Relaxed structures: InAlAs2

Biaxial strain was applied to InAlAs2 in the (11-20) plane. Positive strain is tensile. The atoms and the rest of the lattice relaxed, so that the only stress is the imposed one.

InAlAs2 (P3m1), relaxed in LAK (VASP):
{"group": "P3m1", "cell": {"a": 4.205, "c": 6.95}, "sites": [["Al", "1a", 0, 0, 0.0006], ["As", "1a", 0, 0, 0.3575], ["As", "1b", "1/3", "2/3", 0.8901], ["In", "1b", "1/3", "2/3", 0.5028]]}

InAlAs2 (P3m1), -1% biaxial strain in the (11-20) plane, relaxed in HSE06 (VASP):
{"group": "Cm", "cell": {"a": 7.118, "b": 4.181, "c": 6.77, "beta": 90.0}, "sites": [["Al", "2a", 0.1676, 0.5, 0.9987], ["As", "2a", 0.0026, 0, 0.8903], ["As", "2a", 0.1637, 0.5, 0.3594], ["In", "2a", 0.4994, 0.5, 0.5025]]}

InAlAs2 (P3m1), -1% biaxial strain in the (11-20) plane, relaxed in PBEsol (VASP):
{"group": "Cm", "cell": {"a": 7.112, "b": 4.18, "c": 6.762, "beta": 90.0}, "sites": [["Al", "2a", 0.1678, 0.5, 0.998], ["As", "2a", 0.003, 0, 0.8905], ["As", "2a", 0.1633, 0.5, 0.3596], ["In", "2a", 0.4992, 0.5, 0.5029]]}

InAlAs2 (P3m1), -1% biaxial strain in the (11-20) plane, relaxed in r2SCAN (VASP):
{"group": "Cm", "cell": {"a": 7.118, "b": 4.181, "c": 6.781, "beta": 90.0}, "sites": [["Al", "2a", 0.1677, 0.5, 0.9988], ["As", "2a", 0.0027, 0, 0.8906], ["As", "2a", 0.1636, 0.5, 0.3587], ["In", "2a", 0.4994, 0.5, 0.5029]]}

InAlAs2 (P3m1), -1% biaxial strain in the (11-20) plane, relaxed in LAK (VASP):
{"group": "Cm", "cell": {"a": 7.21, "b": 4.232, "c": 6.881, "beta": 90.0}, "sites": [["Al", "2a", 0.167, 0.5, 0.9998], ["As", "2a", 0.0018, 0, 0.8908], ["As", "2a", 0.1645, 0.5, 0.3578], ["In", "2a", 0.0001, 0, 0.5026]]}

InAlAs2 (P3m1), -2% biaxial strain in the (11-20) plane, relaxed in HSE06 (VASP):
{"group": "Cm", "cell": {"a": 7.047, "b": 4.213, "c": 6.702, "beta": 90.0}, "sites": [["Al", "2a", 0.1689, 0.5, 0.9978], ["As", "2a", 0.0058, 0, 0.8913], ["As", "2a", 0.1601, 0.5, 0.3599], ["In", "2a", 0.4986, 0.5, 0.502]]}

InAlAs2 (P3m1), -2% biaxial strain in the (11-20) plane, relaxed in PBEsol (VASP):
{"group": "Cm", "cell": {"a": 7.041, "b": 4.215, "c": 6.694, "beta": 90.0}, "sites": [["Al", "2a", 0.1696, 0.5, 0.997], ["As", "2a", 0.0069, 0, 0.8916], ["As", "2a", 0.1591, 0.5, 0.3601], ["In", "2a", 0.4978, 0.5, 0.5024]]}

InAlAs2 (P3m1), -2% biaxial strain in the (11-20) plane, relaxed in r2SCAN (VASP):
{"group": "Cm", "cell": {"a": 7.046, "b": 4.213, "c": 6.713, "beta": 90.0}, "sites": [["Al", "2a", 0.1691, 0.5, 0.9979], ["As", "2a", 0.006, 0, 0.8916], ["As", "2a", 0.1599, 0.5, 0.3592], ["In", "2a", 0.4983, 0.5, 0.5024]]}

InAlAs2 (P3m1), -2% biaxial strain in the (11-20) plane, relaxed in LAK (VASP):
{"group": "Cm", "cell": {"a": 7.137, "b": 4.261, "c": 6.812, "beta": 90.0}, "sites": [["Al", "2a", 0.1688, 0.5, 0.999], ["As", "2a", 0.0052, 0, 0.8915], ["As", "2a", 0.1607, 0.5, 0.3584], ["In", "2a", 0.4986, 0.5, 0.5021]]}

InAlAs2 (P3m1), -3% biaxial strain in the (11-20) plane, relaxed in HSE06 (VASP):
{"group": "Cm", "cell": {"a": 6.975, "b": 4.249, "c": 6.633, "beta": 90.0}, "sites": [["Al", "2a", 0.1708, 0.5, 0.9968], ["As", "2a", 0.0099, 0, 0.8923], ["As", "2a", 0.1556, 0.5, 0.3605], ["In", "2a", 0.497, 0.5, 0.5014]]}

InAlAs2 (P3m1), -3% biaxial strain in the (11-20) plane, relaxed in PBEsol (VASP):
{"group": "Cm", "cell": {"a": 6.969, "b": 4.255, "c": 6.625, "beta": 90.0}, "sites": [["Al", "2a", 0.1729, 0.5, 0.9959], ["As", "2a", 0.0126, 0, 0.8928], ["As", "2a", 0.153, 0.5, 0.3606], ["In", "2a", 0.4949, 0.5, 0.5018]]}

InAlAs2 (P3m1), -3% biaxial strain in the (11-20) plane, relaxed in r2SCAN (VASP):
{"group": "Cm", "cell": {"a": 6.974, "b": 4.25, "c": 6.644, "beta": 90.0}, "sites": [["Al", "2a", 0.171, 0.5, 0.9968], ["As", "2a", 0.0102, 0, 0.8926], ["As", "2a", 0.1553, 0.5, 0.3598], ["In", "2a", 0.4969, 0.5, 0.5018]]}

InAlAs2 (P3m1), -3% biaxial strain in the (11-20) plane, relaxed in LDA (GPAW):
{"group": "Cm", "cell": {"a": 6.898, "b": 4.213, "c": 6.558, "beta": 90.0}, "sites": [["Al", "2a", 0.1726, 0.5, 0.9957], ["As", "2a", 0.0125, 0, 0.8923], ["As", "2a", 0.1531, 0.5, 0.3612], ["In", "2a", 0.4951, 0.5, 0.5018]]}

InAlAs2 (P3m1), -3% biaxial strain in the (11-20) plane, relaxed in LAK (VASP):
{"group": "Cm", "cell": {"a": 7.064, "b": 4.298, "c": 6.742, "beta": 90.0}, "sites": [["Al", "2a", 0.1705, 0.5, 0.9983], ["As", "2a", 0.0089, 0, 0.8925], ["As", "2a", 0.1566, 0.5, 0.3592], ["In", "2a", 0.4974, 0.5, 0.5009]]}

InAlAs2 (P3m1), -3% biaxial strain in the (11-20) plane, other dimensions held, relaxed in HSE06 (VASP):
{"group": "Cm", "cell": {"a": 6.975, "b": 4.151, "c": 6.633, "beta": 90.0}, "sites": [["Al", "2a", 0.1692, 0.5, 0.9971], ["As", "2a", 0.0059, 0, 0.8917], ["As", "2a", 0.1602, 0.5, 0.3592], ["In", "2a", 0.4981, 0.5, 0.5029]]}

InAlAs2 (P3m1), -3% biaxial strain in the (11-20) plane, other dimensions held, relaxed in PBEsol (VASP):
{"group": "Cm", "cell": {"a": 6.969, "b": 4.148, "c": 6.625, "beta": 90.0}, "sites": [["Al", "2a", 0.1707, 0.5, 0.9963], ["As", "2a", 0.0076, 0, 0.892], ["As", "2a", 0.1585, 0.5, 0.3592], ["In", "2a", 0.4965, 0.5, 0.5034]]}

InAlAs2 (P3m1), -3% biaxial strain in the (11-20) plane, other dimensions held, relaxed in r2SCAN (VASP):
{"group": "Cm", "cell": {"a": 6.974, "b": 4.151, "c": 6.644, "beta": 90.0}, "sites": [["Al", "2a", 0.1693, 0.5, 0.9972], ["As", "2a", 0.0061, 0, 0.892], ["As", "2a", 0.16, 0.5, 0.3584], ["In", "2a", 0.498, 0.5, 0.5033]]}

InAlAs2 (P3m1), -3% biaxial strain in the (11-20) plane, other dimensions held, relaxed in LAK (VASP):
{"group": "Cm", "cell": {"a": 7.064, "b": 4.205, "c": 6.742, "beta": 90.0}, "sites": [["Al", "2a", 0.167, 0.5, 0.9982], ["As", "2a", 0.0035, 0, 0.892], ["As", "2a", 0.1624, 0.5, 0.3578], ["In", "2a", 0.0005, 0, 0.503]]}
